Relaxed structures: Ti6NbN7

Hydrostatic pressure was applied to Ti6NbN7. The atoms and the lattice relaxed at each pressure.

Ti6NbN7 (R-3m), at 3 GPa, relaxed in PBE:
{"group": "R-3m", "cell": {"a": 3.005, "c": 51.858}, "sites": [["N", "3b", 0, 0, 0.5], ["N", "6c", 0, 0, 0.0726], ["N", "6c", 0, 0, 0.2136], ["N", "6c", 0, 0, 0.3595], ["Nb", "3a", 0, 0, 0], ["Ti", "6c", 0, 0, 0.1432], ["Ti", "6c", 0, 0, 0.2842], ["Ti", "6c", 0, 0, 0.4295]]}

Ti6NbN7 (R-3m), at 6 GPa, relaxed in PBE:
{"group": "R-3m", "cell": {"a": 2.994, "c": 51.688}, "sites": [["N", "3b", 0, 0, 0.5], ["N", "6c", 0, 0, 0.0726], ["N", "6c", 0, 0, 0.2136], ["N", "6c", 0, 0, 0.3595], ["Nb", "3a", 0, 0, 0], ["Ti", "6c", 0, 0, 0.1432], ["Ti", "6c", 0, 0, 0.2842], ["Ti", "6c", 0, 0, 0.4295]]}

Ti6NbN7 (R-3m), at 9 GPa, relaxed in PBE:
{"group": "R-3m", "cell": {"a": 2.985, "c": 51.525}, "sites": [["N", "3b", 0, 0, 0.5], ["N", "6c", 0, 0, 0.0726], ["N", "6c", 0, 0, 0.2136], ["N", "6c", 0, 0, 0.3595], ["Nb", "3a", 0, 0, 0], ["Ti", "6c", 0, 0, 0.1432], ["Ti", "6c", 0, 0, 0.2842], ["Ti", "6c", 0, 0, 0.4295]]}
